Relaxed structures: HfTi3Si4

One point defect at a time was put into HfTi3Si4: Si vacancy (site 3 of 4); Si vacancy (site 4 of 4). The perfect cell has 32 atoms. Its lattice was held, and the atoms relaxed.

A neutral Si vacancy (site 3 of 4) in HfTi3Si4 (Pm), 32-atom cell, relaxed in PBEsol (VASP):
31
Lattice="-5.0042 0 6.5406 5.0669 0 6.5884 -5.0356 7.3074 -0.0239" pbc="T T T"
Ti -4.402 5.481 1.135
Hf -1.838 3.638 2.102
Si -4.286 3.657 3.004
Si 0.744 0 3.06
Si -0.69 1.825 3.643
Si -5.725 5.482 3.619
Ti -3.144 1.815 4.438
Ti 1.895 1.836 4.443
Ti -3.141 5.471 4.419
Ti -0.611 0 5.409
Ti -5.643 3.653 5.399
Ti -0.608 3.655 5.422
Si -3.228 3.661 6.246
Si -3.231 0 6.257
Si 1.808 3.647 6.27
Si 3.189 1.756 6.748
Si -6.785 5.484 6.745
Si -1.847 5.551 6.724
Si -1.75 1.823 6.768
Ti -4.371 1.826 7.699
Ti 0.679 1.858 7.738
Ti -4.357 5.449 7.714
Hf -1.814 0 8.691
Hf 3.216 0 8.696
Hf -1.806 3.669 8.667
Si 0.778 0 9.549
Si -4.255 3.65 9.569
Si -0.648 1.833 10.201
Si -5.684 5.474 10.177
Ti -3.112 5.492 11.003
Ti -0.548 0 11.966

A neutral Si vacancy (site 4 of 4) in HfTi3Si4 (Pm), 32-atom cell, relaxed in PBEsol (VASP):
31
Lattice="-5.0042 0 6.5406 5.0669 0 6.5884 -5.0356 7.3074 -0.0239" pbc="T T T"
Ti -4.403 5.473 1.122
Hf -1.849 3.645 2.099
Si -4.294 3.662 3.009
Si -4.301 7.301 3.005
Si -5.744 5.478 3.612
Si -0.698 1.827 3.675
Ti -3.137 1.827 4.421
Ti 1.892 1.827 4.434
Ti -3.162 5.477 4.437
Ti -0.636 0.004 5.42
Ti -0.636 3.65 5.42
Ti -5.64 3.661 5.383
Si 1.786 0.012 6.255
Si -3.181 0.07 6.266
Si -3.181 3.584 6.266
Si 1.786 3.642 6.255
Si -6.82 5.49 6.731
Si 3.287 1.827 6.767
Si -1.784 5.471 6.755
Ti -4.383 1.827 7.715
Ti -4.371 5.488 7.686
Ti 0.726 1.827 7.765
Hf -1.81 0.031 8.649
Hf -1.81 3.623 8.649
Hf 3.218 0.009 8.688
Si -4.27 3.66 9.569
Si -4.262 7.299 9.573
Si -0.645 1.827 10.186
Si -5.713 5.483 10.176
Ti -3.131 5.484 11.002
Ti -5.608 7.3 11.947
